Monoclinic Ag2H2NF from first principles

Ag2H2NF was derived from Li2H2NF (Pm; itself made from NaOH by substitution) by replacing Li by Ag.

How was it computed?
Structure relaxed by PBE in our DFT code.

Computing times, on virtual CPUs of a shared Intel Xeon (Granite Rapids) server
Method | k-points | One run
PBE (our DFT code) | 11×12×6 | 1.9 min on 1 CPU
One run is the wall time to compute the 6-atom cell from scratch, at fixed geometry with those k-points, plus any analysis of its bands, orbitals and charges, which differs between methods.

An atom moved by 1.5 Å as the cell relaxed, so its bonds may not be those that it was built with. The cell's proportions changed by 40% as it relaxed. A machine-learned potential finds that this structure, once disturbed, distorts and gains at least 222 meV per atom. The density of states is a broadened average over interpolated bands, and can be 20% or more from the value at the Fermi level itself.

Where are the atoms?
The crystal is monoclinic (Pm). Its primitive cell in JSON:
{"lattice_angstrom": [[3.2088, 0.0, 0.6891], [0.0, 2.7723, 0.0], [-0.434, 0.0, 7.8864]], "species": ["H", "H", "Ag", "Ag", "N", "F"], "fractional": [[0.2217, 0.0, 0.4056], [0.8574, 0.5, 0.4164], [0.6848, 0.0, 0.69], [0.8578, 0.5, 0.1468], [0.9047, 0.0, 0.4134], [0.4736, 0.5, 0.9278]]}

What does the calculation predict?
Property | PBE
Formation energy (eV/atom) | −0.057
Volume per atom (Å³) | 11.83
Density of states at E_F (states/eV per atom) | 0.13

It has no band gap in PBE, and the states at the Fermi level are mainly N p and Ag d. Local-orbital WC in the program SIESTA has no result, as it relaxes the crystal to another structure. r2SCAN in our DFT code has no result, as it relaxes the crystal to another structure.